Nb2W2CN3 (Pmm2)

This crystal was derived from V2W2CN3 (Pmm2; itself made from WN by substitution) by replacing V by Nb.

The geometry is from r2SCAN (500 eV cutoff) under symmetry constraints. Values from the hybrid HSE06 and PBEsol follow a separate relaxation.

Computing times, on virtual CPUs of a shared Intel Xeon server
Method | k-points | One run
r2SCAN | 12×13×4 | 4.4 min on 2 CPUs
PBEsol | 12×13×4 | 2.5 min on 1 CPU
r2SCAN+SOC | 12×13×4 | 3.2 min on 4 CPUs
HSE03 | 10×11×3 | 2.5 min on 4 CPUs
HSE06 | 10×11×3 | 2.2 min on 4 CPUs
One run is the wall time to compute the 8-atom cell from scratch, at fixed geometry with those k-points, plus any analysis of its bands, orbitals and charges, which differs between methods.

The formation energy's elemental references include diamond-cubic C. The resistivity is only the part that phonons cause in a perfect, ordered crystal, by the Boltzmann equation with harmonic phonons and no thermal expansion. In tests, half of 74 compounds measured 1.1 to 2 times r2SCAN's value, or 1.2 to 2.1 times PBEsol's, in part from their defects. A quarter measured more, carbides often several times as much, and a few about a third less than was computed. Spin-orbit coupling is left out, and can matter with W: in tests with Ta, W, Re, Ir and Pt, leaving it out put the resistivity 4 to 36% low. The mean over directions is the inverse of the mean conductivity, and is near a polycrystal's value. HSE06 tends to make a metal's bands too wide and its moments too large, so a GGA is often nearer to measurement.

The crystal is orthorhombic (Pmm2). Its primitive cell in POSCAR format:
Nb2W2CN3
1.0
2.9272 0 0
0 2.8693 0
0 0 10.1302
C N Nb W
1 3 2 2
Direct
0 0 0.4133
0 0 0.9188
0.5 0 0.6767
0.5 0 0.1552
0.5 0.5 0.5018
0 0.5 0.2467
0.5 0.5 0.9976
0 0.5 0.7565

Method | Formation energy (eV/atom) | Volume per atom (Å³) | Resistivity from phonons at 300 K (mean over directions), in μΩ cm | Bulk modulus (GPa)
r2SCAN | −0.612 | 10.64 | 65.4 | n/a
HSE06 | −0.542 | 10.46 | n/a | n/a
PBEsol | −0.648 | 10.47 | 54.7 | 363

It has no band gap in r2SCAN, and the states at the Fermi level are mainly W d and Nb d. It has none in HSE03 or HSE06 either.

At 0 K, r2SCAN finds no imaginary vibration in a supercell of 400 atoms.